Relaxed structures: InAl5Sb6

In InAl5Sb6, a fraction x of the Sb atoms was replaced by As. Every composition used one cell of 12 atoms with 6 of these sites, and the atoms and the lattice relaxed.

InAl5Sb6 (Pm), relaxed in LDA (CP2K):
{"group": "Pm", "cell": {"a": 7.538, "b": 4.359, "c": 10.66, "beta": 90.03}, "sites": [["Al", "1a", 0.3357, 0, 0.6673], ["Al", "1a", 0.6649, 0, 0.3331], ["Al", "1b", 0.1689, 0.5, 0.3389], ["Al", "1b", 0.5005, 0.5, 0.9997], ["Al", "1b", 0.8306, 0.5, 0.6618], ["In", "1a", 0.9994, 0, 0.999], ["Sb", "1a", 0.3351, 0, 0.4198], ["Sb", "1a", 0.6544, 0, 0.0859], ["Sb", "1a", 0.9993, 0, 0.7383], ["Sb", "1b", 0.1791, 0.5, 0.092], ["Sb", "1b", 0.5003, 0.5, 0.7508], ["Sb", "1b", 0.8319, 0.5, 0.4132]]}

InAl5Sb5As (Pm), relaxed in PBEsol (VASP):
{"group": "Pm", "cell": {"a": 7.526, "b": 4.358, "c": 10.631, "beta": 90.04}, "sites": [["Al", "1a", 0.3336, 0, 0.3367], ["Al", "1a", 0.666, 0, 0.6656], ["Al", "1b", 0.1708, 0.5, 0.6761], ["Al", "1b", 0.4854, 0.5, 0.9953], ["Al", "1b", 0.8317, 0.5, 0.3344], ["As", "1b", 0.1788, 0.5, 0.9091], ["In", "1a", 0.0123, 0, 0.9916], ["Sb", "1a", 0.0011, 0, 0.255], ["Sb", "1a", 0.3319, 0, 0.5869], ["Sb", "1a", 0.6547, 0, 0.9143], ["Sb", "1b", 0.4965, 0.5, 0.2484], ["Sb", "1b", 0.837, 0.5, 0.5866]]}

InAl5Sb5As (Pm), relaxed in LDA (CP2K):
{"group": "Pm", "cell": {"a": 7.447, "b": 4.312, "c": 10.521, "beta": 90.02}, "sites": [["Al", "1a", 0.3336, 0, 0.3366], ["Al", "1a", 0.6657, 0, 0.6658], ["Al", "1b", 0.1705, 0.5, 0.6752], ["Al", "1b", 0.4863, 0.5, 0.9957], ["Al", "1b", 0.8317, 0.5, 0.3346], ["As", "1b", 0.1797, 0.5, 0.9086], ["In", "1a", 0.0122, 0, 0.9918], ["Sb", "1a", 0.001, 0, 0.2556], ["Sb", "1a", 0.3321, 0, 0.5865], ["Sb", "1a", 0.6544, 0, 0.9142], ["Sb", "1b", 0.4966, 0.5, 0.2486], ["Sb", "1b", 0.8364, 0.5, 0.5867]]}

InAl5Sb2As4 (Pm), relaxed in PBEsol (VASP):
{"group": "Pm", "cell": {"a": 7.224, "b": 4.183, "c": 10.238, "beta": 90.05}, "sites": [["Al", "1a", 0.3326, 0, 0.323], ["Al", "1a", 0.6819, 0, 0.6553], ["Al", "1b", 0.1559, 0.5, 0.6721], ["Al", "1b", 0.4877, 0.5, 0.0066], ["Al", "1b", 0.8329, 0.5, 0.3352], ["As", "1a", 0.9977, 0, 0.2644], ["As", "1b", 0.1762, 0.5, 0.9139], ["As", "1b", 0.4996, 0.5, 0.2495], ["As", "1b", 0.8369, 0.5, 0.5795], ["In", "1a", 0.0088, 0, 0.0088], ["Sb", "1a", 0.3336, 0, 0.58], ["Sb", "1a", 0.6561, 0, 0.9116]]}

InAl5Sb2As4 (Pm), relaxed in LDA (CP2K):
{"group": "Pm", "cell": {"a": 7.158, "b": 4.145, "c": 10.143, "beta": 90.01}, "sites": [["Al", "1a", 0.3325, 0, 0.3235], ["Al", "1a", 0.6807, 0, 0.6562], ["Al", "1b", 0.1564, 0.5, 0.6711], ["Al", "1b", 0.4887, 0.5, 0.0061], ["Al", "1b", 0.8324, 0.5, 0.3354], ["As", "1a", 0.9977, 0, 0.2648], ["As", "1b", 0.1774, 0.5, 0.9131], ["As", "1b", 0.4993, 0.5, 0.2493], ["As", "1b", 0.8362, 0.5, 0.58], ["In", "1a", 0.0093, 0, 0.0086], ["Sb", "1a", 0.3336, 0, 0.5799], ["Sb", "1a", 0.656, 0, 0.9121]]}

InAl5SbAs5 (Pm), relaxed in PBEsol (VASP):
{"group": "Pm", "cell": {"a": 7.132, "b": 4.124, "c": 10.091, "beta": 90.11}, "sites": [["Al", "1a", 0.3361, 0, 0.6821], ["Al", "1a", 0.6791, 0, 0.3287], ["Al", "1b", 0.1541, 0.5, 0.3293], ["Al", "1b", 0.5024, 0.5, 0.0043], ["Al", "1b", 0.8304, 0.5, 0.6604], ["As", "1a", 0.655, 0, 0.0862], ["As", "1a", 0.9962, 0, 0.7351], ["As", "1b", 0.1782, 0.5, 0.0864], ["As", "1b", 0.5043, 0.5, 0.7582], ["As", "1b", 0.8307, 0.5, 0.413], ["In", "1a", 0.997, 0, 0.9945], ["Sb", "1a", 0.3365, 0, 0.4216]]}

InAl5SbAs5 (Pm), relaxed in LDA (CP2K):
{"group": "Pm", "cell": {"a": 7.068, "b": 4.088, "c": 10.001, "beta": 90.1}, "sites": [["Al", "1a", 0.336, 0, 0.6812], ["Al", "1a", 0.6785, 0, 0.3289], ["Al", "1b", 0.155, 0.5, 0.33], ["Al", "1b", 0.5024, 0.5, 0.0039], ["Al", "1b", 0.8305, 0.5, 0.6605], ["As", "1a", 0.6542, 0, 0.0864], ["As", "1a", 0.9964, 0, 0.7349], ["As", "1b", 0.1789, 0.5, 0.0871], ["As", "1b", 0.504, 0.5, 0.7578], ["As", "1b", 0.8309, 0.5, 0.4129], ["In", "1a", 0.9969, 0, 0.9949], ["Sb", "1a", 0.3364, 0, 0.4214]]}

InAl5As6 (Pm), relaxed in PBEsol (VASP):
{"group": "Pm", "cell": {"a": 7.033, "b": 4.066, "c": 9.949, "beta": 90.05}, "sites": [["Al", "1a", 0.3361, 0, 0.6673], ["Al", "1a", 0.6644, 0, 0.3331], ["Al", "1b", 0.1693, 0.5, 0.34], ["Al", "1b", 0.5005, 0.5, 0.9998], ["Al", "1b", 0.8302, 0.5, 0.6607], ["As", "1a", 0.3354, 0, 0.4204], ["As", "1a", 0.6517, 0, 0.0865], ["As", "1a", 0.9991, 0, 0.7358], ["As", "1b", 0.1818, 0.5, 0.094], ["As", "1b", 0.5006, 0.5, 0.7511], ["As", "1b", 0.8317, 0.5, 0.4124], ["In", "1a", 0.9993, 0, 0.9989]]}

InAl5As6 (Pm), relaxed in LDA (CP2K):
{"group": "Pm", "cell": {"a": 6.973, "b": 4.032, "c": 9.864, "beta": 90.04}, "sites": [["Al", "1a", 0.3361, 0, 0.6673], ["Al", "1a", 0.6644, 0, 0.3331], ["Al", "1b", 0.1693, 0.5, 0.34], ["Al", "1b", 0.5006, 0.5, 0.9997], ["Al", "1b", 0.8302, 0.5, 0.6607], ["As", "1a", 0.3355, 0, 0.4205], ["As", "1a", 0.651, 0, 0.0866], ["As", "1a", 0.9992, 0, 0.7355], ["As", "1b", 0.1825, 0.5, 0.0942], ["As", "1b", 0.5005, 0.5, 0.751], ["As", "1b", 0.8317, 0.5, 0.4125], ["In", "1a", 0.9991, 0, 0.9989]]}
